Crystal record: Cs2RbNi2F9 (P63/mmc)

The starting structure is that of Cs3Fe2F9 (P-62c), with Fe replaced by Ni, and the Cs on one of its sites replaced by Rb.

Method
VASP relaxed the atoms and the lattice in PBE+U, with PBE PAW potentials (F, Ni_pv, Rb_sv, Cs_sv), a 520 eV cutoff, Gaussian smearing of 0.05 eV, U = 6.2 eV on Ni d and 4×4×2 k-points along the computed cell's own vectors. r2SCAN was run once at that geometry, with no U, from the same starting spins. The spins are collinear and spin–orbit coupling is left out, so no moment has an orbital part. An atom's moment is the part within a sphere round it, so the atoms' moments needn't add up to the cell's. In a test, such moments on V to Ni lay typically 0.2 to 0.4 μB from measured ordered moments. In a test, a search of spin orders like the one below ended with antiparallel spins for three in four known antiferromagnets, and with parallel ones for seven in eight ferromagnets.

Computing times, on virtual CPUs of a shared server
Method | k-points | Work | Runs | Total CPU time
PBE+U (VASP) | 4×4×2 | 1 cell of 28 atoms, relaxed | 12 | 11 h
r2SCAN (VASP) | 4×4×2 | 1 cell of 28 atoms, fixed geometry | 1 | 2.4 h
A total includes any relaxation, mostly from another method's geometry, and further runs for band edges, spin states, other properties or references, whose cells and meshes can differ.

The PBE+U formation energy is against the pure elements, each relaxed by the same method but with no U on Ni. It includes the fitted corrections of Wang et al. (2021) that the Materials Project uses: −0.462 eV for each F and −2.541 eV for each Ni. In a test on known compounds, such values lay typically 0.05 eV per atom from measured enthalpies, and over 0.18 in one case of ten. It doesn't show whether the crystal is stable against other compounds.

Structure
The crystal is hexagonal, P63/mmc (No. 194), with a = 6.239 Å, c = 15.166 Å. These and the sites are of the conventional cell, and the computed one has 28 atoms.

Element | Site | Position | Spin moment in PBE+U (μB) | Spin moment in r2SCAN (μB)
F | 6h | 0.2712, 0.1356, 1/4 | 0.14 | 0.00
F | 12k | 0.1511, 0.3022, 0.0997 | 0.14 | −0.01
Ni | 4e | 0, 0, 0.1572 | 2.29 | 1.01
Rb | 2c | 1/3, 2/3, 1/4 | 0.00 | 0.00
Cs | 4f | 2/3, 1/3, 0.0672 | 0.00 | 0.00

Results
Net spin moment of the 28-atom cell: PBE+U gives 12.00 μB, r2SCAN gives 4.00 μB
Formation energy: PBE+U gives −2.477 eV/atom
Volume: PBE+U gives 18.26 Å³ per atom

In PBE+U the state given has parallel spins, and a gap at the computed k-points. Its spins started with sizes of 1 μB on Ni. The crystal was first relaxed from a start with parallel spins, and two other patterns of signs were then tried at that geometry. The first state is the one given. The nearest other had antiparallel spins that cancel, and lay within 1 meV per atom of Ni of it, above or below. So small a difference leaves the true order open. The relaxation kept the symmetry of the atoms and their starting spins. Any distortions of under 0.02 Å were then averaged out. The crystal started in the space group P-62c and ended in P63/mmc. r2SCAN reached another spin state than PBE+U did.